NaCdCrF6 (P-31c)

The starting structure is that of LiCdVF6 (P-31c), with V replaced by Cr, and Li replaced by Na.

Method
VASP relaxed the atoms and the lattice in PBE+U, with PBE PAW potentials (F, Na_pv, Cr_pv, Cd), a 520 eV cutoff, Gaussian smearing of 0.05 eV, U = 3.7 eV on Cr d and 5×5×3 k-points along the computed cell's own vectors. r2SCAN was run once at that geometry, with no U, from the same starting spins. Its potential for Cr has the 3p shell in the core. The spins are collinear and spin–orbit coupling is left out, so no moment has an orbital part. An atom's moment is the part within a sphere round it, so the atoms' moments needn't add up to the cell's. In a test, such moments on V to Ni lay typically 0.2 to 0.4 μB from measured ordered moments. In a test, a search of spin orders like the one below ended with antiparallel spins for three in four known antiferromagnets, and with parallel ones for seven in eight ferromagnets.

Computing times, on virtual CPUs of a shared server
Method | k-points | Work | Runs | Total CPU time
PBE+U (VASP) | 5×5×3 | 1 cell of 18 atoms, relaxed | 3 | 28 min
r2SCAN (VASP) | 5×5×3 | 1 cell of 18 atoms, fixed geometry | 1 | 31 min
A total includes any relaxation, mostly from another method's geometry, and further runs for band edges, spin states, other properties or references, whose cells and meshes can differ.

The PBE+U formation energy is against the pure elements, each relaxed by the same method but with no U on Cr. It includes the fitted corrections of Wang et al. (2021) that the Materials Project uses: −0.462 eV for each F and −1.999 eV for each Cr. In a test on known compounds, such values lay typically 0.05 eV per atom from measured enthalpies, and over 0.18 in one case of ten. It doesn't show whether the crystal is stable against other compounds.

Results
Property | Method and value
Net spin moment of the 18-atom cell | PBE+U gives 6.00 μB, r2SCAN gives 6.00 μB
Formation energy | PBE+U gives −2.878 eV/atom
Volume | PBE+U gives 13.78 Å³ per atom

In PBE+U the state given has parallel spins, and a gap at the computed k-points. Its spins started with sizes of 4 μB on Cr. The crystal was first relaxed from a start with parallel spins, and one other pattern of signs was then tried at that geometry. The first state is the one given. The other had antiparallel spins that cancel, and lay within 1 meV per atom of Cr of it, above or below. So small a difference leaves the true order open. The relaxation kept the symmetry of the atoms and their starting spins. Any distortions of under 0.02 Å were then averaged out.

Structure
The crystal is trigonal, P-31c (No. 163), with a = 5.520 Å, c = 9.398 Å. These and the sites are of the conventional cell, and the computed one has 18 atoms.

Element | Site | Position | Spin moment in PBE+U (μB) | Spin moment in r2SCAN (μB)
F | 12i | 0.0450, 0.3684, 0.3668 | 0.00 | 0.01
Na | 2d | 2/3, 1/3, 1/4 | 0.00 | 0.00
Cr | 2c | 1/3, 2/3, 1/4 | 2.91 | 2.87
Cd | 2b | 0, 0, 0 | 0.00 | 0.00